Relaxed structures: TmLa

Shear strain was applied to TmLa between [1-100] and [11-20]. The strain is the decrease of the right angle between them, in hundredths of a radian. Only the atoms relaxed in the strained cells.

TmLa (P-6m2), +1.12% shear strain between [1-100] and [11-20], spin-polarized, relaxed in PBE (VASP):
{"group": "Pm", "cell": {"a": 3.715, "b": 5.978, "c": 3.733, "beta": 119.52}, "sites": [["La", "1b", 0.3331, 0.5, 0.6637], ["Tm", "1a", 0.0003, 0, 0.003]]}

TmLa (P-6m2), +2.25% shear strain between [1-100] and [11-20], spin-polarized, relaxed in PBE (VASP):
{"group": "Pm", "cell": {"a": 3.696, "b": 5.978, "c": 3.733, "beta": 119.03}, "sites": [["La", "1b", 0.3332, 0.5, 0.6612], ["Tm", "1a", 0.0001, 0, 0.0055]]}

TmLa (P-6m2), +3.38% shear strain between [1-100] and [11-20], spin-polarized, relaxed in PBE (VASP):
{"group": "Pm", "cell": {"a": 3.678, "b": 5.978, "c": 3.733, "beta": 118.54}, "sites": [["La", "1b", 0.3334, 0.5, 0.6584], ["Tm", "1a", 0.9999, 0, 0.0082]]}
